Computed properties of Pd3CuSb (C2/c)

Pd3CuSb was derived from Pd3CuSn (C2/c) by replacing Sn by Sb.

Our DFT code relaxed the cell in r2SCAN, with our DFT code's soft PAW datasets, plane waves to 500 eV, Gaussian smearing of 0.1 eV. A copy was also relaxed with PBEsol (our DFT code) and the machine-learned potential MACE-MPA-0.

Computing times, on virtual CPUs of a shared AMD EPYC server
Method | k-points | One run
r2SCAN (our DFT code) | 7×7×7 | 1.9 min on 1 CPU
PBEsol (our DFT code) | 7×7×7 | 80 s on 1 CPU
MVS (VASP) | 7×7×7 | not given
r2SCAN+rVV10 (our DFT code) | 7×7×7 | 90 s on 1 CPU
MACE-MPA-0 | n/a | 1.1 s on 1 CPU
One run is the wall time to compute the 10-atom cell from scratch, at fixed geometry with those k-points, plus any analysis of its bands, orbitals and charges, which differs between methods.

The density of states is a broadened average over interpolated bands, and can be 20% or more from the value at the Fermi level itself.

The crystal is monoclinic, C2/c (No. 15), with a = 4.631 Å, b = 14.760 Å, c = 4.638 Å, β = 102.9°. Its sites are Cu 4e (0, 0.1442, 3/4); Pd 4e (0, 0.0544, 1/4), 4e (0, 0.2491, 1/4), 4e (0, 0.4433, 1/4); Sb 4e (0, 0.6442, 1/4).

Property | r2SCAN | PBEsol | MACE-MPA-0
Formation energy (eV/atom) | −0.311 | −0.319 | −0.324
Volume per atom (Å³) | 15.45 | 15.10 | 15.84
Bulk modulus (GPa) | n/a | n/a | 129
Density of states at E_F (states/eV per atom) | 0.39 | 0.40 | n/a
Highest phonon at Γ (cm⁻¹) | n/a | 220 | 189

It has no band gap in r2SCAN, and the states at the Fermi level are mainly Pd d and Sb p. The hybrid HSE06 in our DFT code has no result, as it relaxes the crystal to another structure. The hybrid HSEsol in our DFT code has no result, as it relaxes the crystal to another structure.

At 0 K, PBEsol finds a vibration that is very soft or unstable.